Relaxed structures: MnCo2Si

One point defect at a time was put into MnCo2Si: Si vacancy; Mn vacancy; Co vacancy. The perfect cell has 32 atoms. Its lattice was held, and the atoms relaxed.

MnCo2Si (P4/mmm), spin-polarized, relaxed in r2SCAN:
{"group": "P4/mmm", "cell": {"a": 3.9, "c": 2.88}, "sites": [["Co", "2e", 0, 0.5, 0.5], ["Mn", "1a", 0, 0, 0], ["Si", "1c", 0.5, 0.5, 0]]}

MnCo2Si (P4/mmm), spin-polarized, relaxed in PBEsol:
{"group": "P4/mmm", "cell": {"a": 3.858, "c": 2.903}, "sites": [["Co", "2e", 0, 0.5, 0.5], ["Mn", "1a", 0, 0, 0], ["Si", "1c", 0.5, 0.5, 0]]}

MnCo2Si (P4/mmm), spin-polarized, relaxed in r2SCAN+rVV10:
{"group": "P4/mmm", "cell": {"a": 3.89, "c": 2.874}, "sites": [["Co", "2e", 0, 0.5, 0.5], ["Mn", "1a", 0, 0, 0], ["Si", "1c", 0.5, 0.5, 0]]}

A neutral Si vacancy in MnCo2Si (P4/mmm), 32-atom cell, spin-polarized, relaxed in r2SCAN:
{"group": "I4/mmm", "cell": {"a": 7.8, "c": 11.522}, "sites": [["Co", "16n", 0, 0.248, 0.1246], ["Co", "16n", 0, 0.255, 0.3731], ["Mn", "8f", 0.25, 0.25, 0.25], ["Mn", "8h", 0.247, 0.247, 0.5], ["Si", "2a", 0, 0, 0], ["Si", "4c", 0, 0.5, 0], ["Si", "4d", 0, 0.5, 0.25], ["Si", "4e", 0, 0, 0.2576]]}

A neutral Si vacancy in MnCo2Si (P4/mmm), 32-atom cell, spin-polarized, relaxed in PBEsol:
{"group": "I4/mmm", "cell": {"a": 7.715, "c": 11.614}, "sites": [["Co", "16n", 0, 0.2478, 0.3755], ["Co", "16n", 0, 0.2543, 0.1264], ["Mn", "8f", 0.25, 0.25, 0.25], ["Mn", "8h", 0.2468, 0.2468, 0], ["Si", "2b", 0, 0, 0.5], ["Si", "4c", 0, 0.5, 0], ["Si", "4d", 0, 0.5, 0.25], ["Si", "4e", 0, 0, 0.2429]]}

A neutral Si vacancy in MnCo2Si (P4/mmm), 32-atom cell, spin-polarized, relaxed in r2SCAN+rVV10:
{"group": "I4/mmm", "cell": {"a": 7.78, "c": 11.495}, "sites": [["Co", "16n", 0, 0.2481, 0.1246], ["Co", "16n", 0, 0.2547, 0.3733], ["Mn", "8f", 0.25, 0.25, 0.25], ["Mn", "8h", 0.247, 0.247, 0.5], ["Si", "2a", 0, 0, 0], ["Si", "4c", 0, 0.5, 0], ["Si", "4d", 0, 0.5, 0.25], ["Si", "4e", 0, 0, 0.2576]]}

A neutral Mn vacancy in MnCo2Si (P4/mmm), 32-atom cell, spin-polarized, relaxed in r2SCAN:
{"group": "I4/mmm", "cell": {"a": 7.8, "c": 11.522}, "sites": [["Co", "16n", 0, 0.2479, 0.1236], ["Co", "16n", 0, 0.2497, 0.3746], ["Mn", "2b", 0, 0, 0.5], ["Mn", "4c", 0, 0.5, 0], ["Mn", "4d", 0, 0.5, 0.25], ["Mn", "4e", 0, 0, 0.2481], ["Si", "8f", 0.25, 0.25, 0.25], ["Si", "8h", 0.2472, 0.2472, 0]]}

A neutral Mn vacancy in MnCo2Si (P4/mmm), 32-atom cell, spin-polarized, relaxed in PBEsol:
{"group": "I4/mmm", "cell": {"a": 7.715, "c": 11.614}, "sites": [["Co", "16n", 0, 0.2476, 0.123], ["Co", "16n", 0, 0.2496, 0.3747], ["Mn", "2b", 0, 0, 0.5], ["Mn", "4c", 0, 0.5, 0], ["Mn", "4d", 0, 0.5, 0.25], ["Mn", "4e", 0, 0, 0.2485], ["Si", "8f", 0.25, 0.25, 0.25], ["Si", "8h", 0.248, 0.248, 0]]}

A neutral Mn vacancy in MnCo2Si (P4/mmm), 32-atom cell, spin-polarized, relaxed in r2SCAN+rVV10:
{"group": "I4/mmm", "cell": {"a": 7.78, "c": 11.495}, "sites": [["Co", "16n", 0, 0.2478, 0.1235], ["Co", "16n", 0, 0.2497, 0.3747], ["Mn", "2b", 0, 0, 0.5], ["Mn", "4c", 0, 0.5, 0], ["Mn", "4d", 0, 0.5, 0.25], ["Mn", "4e", 0, 0, 0.2481], ["Si", "8f", 0.25, 0.25, 0.25], ["Si", "8h", 0.2472, 0.2472, 0]]}

A neutral Co vacancy in MnCo2Si (P4/mmm), 32-atom cell, spin-polarized, relaxed in r2SCAN:
{"group": "Immm", "cell": {"a": 7.8, "b": 7.8, "c": 11.522}, "sites": [["Co", "2b", 0, 0.5, 0.5], ["Co", "2c", 0, 0, 0.5], ["Co", "2d", 0, 0.5, 0], ["Co", "4i", 0, 0, 0.2546], ["Co", "4j", 0, 0.5, 0.2534], ["Co", "8k", 0.25, 0.25, 0.25], ["Co", "8n", 0.2497, 0.2462, 0.5], ["Mn", "8m", 0.2359, 0, 0.1201], ["Mn", "8m", 0.2479, 0.5, 0.1262], ["Si", "8l", 0, 0.2464, 0.1231], ["Si", "8l", 0, 0.2513, 0.3758]]}

A neutral Co vacancy in MnCo2Si (P4/mmm), 32-atom cell, spin-polarized, relaxed in PBEsol:
{"group": "Immm", "cell": {"a": 7.715, "b": 7.715, "c": 11.614}, "sites": [["Co", "2b", 0, 0.5, 0.5], ["Co", "2c", 0, 0, 0.5], ["Co", "2d", 0, 0.5, 0], ["Co", "4i", 0, 0, 0.2542], ["Co", "4j", 0, 0.5, 0.2542], ["Co", "8k", 0.25, 0.25, 0.25], ["Co", "8n", 0.2496, 0.2464, 0.5], ["Mn", "8m", 0.2359, 0, 0.1197], ["Mn", "8m", 0.2474, 0.5, 0.1263], ["Si", "8l", 0, 0.2456, 0.1228], ["Si", "8l", 0, 0.251, 0.3757]]}

A neutral Co vacancy in MnCo2Si (P4/mmm), 32-atom cell, spin-polarized, relaxed in r2SCAN+rVV10:
{"group": "Immm", "cell": {"a": 7.78, "b": 7.78, "c": 11.495}, "sites": [["Co", "2a", 0, 0, 0], ["Co", "2c", 0, 0, 0.5], ["Co", "2d", 0, 0.5, 0], ["Co", "4i", 0, 0, 0.2467], ["Co", "4j", 0, 0.5, 0.2454], ["Co", "8k", 0.25, 0.25, 0.25], ["Co", "8n", 0.2496, 0.2538, 0], ["Mn", "8m", 0.236, 0.5, 0.3799], ["Mn", "8m", 0.2479, 0, 0.3738], ["Si", "8l", 0, 0.2487, 0.1243], ["Si", "8l", 0, 0.254, 0.3771]]}
